Computed properties of ZnSc2HfO6 (R-3)

ZnSc2HfO6 was built from MgLa2HfO6 (R-3) by replacing La by Sc, then replacing Mg by Zn.

Method
Our DFT code relaxed the cell in r2SCAN, with our DFT code's soft PAW datasets, plane waves to 500 eV, Gaussian smearing of 0.02 eV. That geometry also served for G0W0@PBEsol (VASP). A copy was also relaxed with PBEsol (our DFT code).

Computing times, on virtual CPUs of a shared AMD EPYC server
Method | k-points | One run
r2SCAN (our DFT code) | 6×6×6 | 44 s on 1 CPU
PBEsol (our DFT code) | 6×6×6 | 26 s on 1 CPU
r2SCAN (our DFT code, second run) | 6×6×6 | 27 s on 1 CPU
TM (VASP) | 6×6×6 | not given
HSE06 (our DFT code) | 4×4×4 | 59 s on 1 CPU
DD-PBE0+SOC (our DFT code) | 4×4×4 | 2.3 min on 4 CPUs
G0W0@PBEsol (VASP) | 4×4×4 | not given
QSGW (VASP) | 2×2×2 | not given
G0W0+BSE (VASP) | 5×5×5 | not given
One run is the wall time to compute the 10-atom cell from scratch, at fixed geometry with those k-points, plus any analysis of its bands, orbitals and charges, which differs between methods. One run of DD-PBE0+SOC (our DFT code) leaves out the run for its permittivity. The time of a method with +BSE in its name includes its semilocal bands and screening, but not the run whose gap it borrows.

The G0W0@PBEsol gap is rough, as its basis and k-mesh aren't fully converged.

Structure
The crystal is trigonal (R-3). Its primitive cell in POSCAR format:
ZnSc2HfO6
1.0
2.7084 1.5637 4.7785
-2.7084 1.5637 4.7785
0 -3.1273 4.7785
O Zn Sc Hf
6 1 2 1
Direct
0.2196 0.6122 0.8853
0.7804 0.3878 0.1147
0.8853 0.2196 0.6122
0.1147 0.7804 0.3878
0.6122 0.8853 0.2196
0.3878 0.1147 0.7804
0 0 0
0.199 0.199 0.199
0.801 0.801 0.801
0.5 0.5 0.5

Properties
Property | r2SCAN | G0W0@PBEsol | PBEsol
Band gap (eV) | 4.74 | 6.32 | 4.21
Formation energy (eV/atom) | −3.253 | n/a | −3.043
Volume per atom (Å³) | 12.14 | n/a | 12.04
Mean static permittivity | 17.9 | n/a | 18.8
Bulk modulus (GPa) | n/a | n/a | 132
Harmonic-mean electron mass (m_e) | n/a | n/a | 2.296

In r2SCAN the gap is indirect; the valence edge is mainly O p. QSGW tends to overestimate gaps. The self-consistent QSGW in the program VASP gives a band gap of 7.47 eV. Excitons were added by the Bethe-Salpeter equation (G0W0+BSE, in VASP), on PBEsol bands moved rigidly to the gap of G0W0@PBEsol. In tests, such excitons' binding energies lay up to 35% above those of published calculations. The ions are held still. In a polar crystal their screening weakens the real binding, at times severalfold if it is well under 1 eV. The equation's k-mesh and limited bands can put its refractive index 5% off, or 10% near the absorption edge. Too narrow a borrowed gap puts the excitons too low by as much, and an index too high. In G0W0+BSE, the lowest direct exciton's binding energy is 0.70 eV, the lowest bright exciton's energy is 5.76 eV and the mean refractive index at 589 nm is 2.10. The binding energy counts from the smallest direct gap, and that exciton is bright.

Stability
At 0 K, r2SCAN finds no imaginary vibration at the zone centre.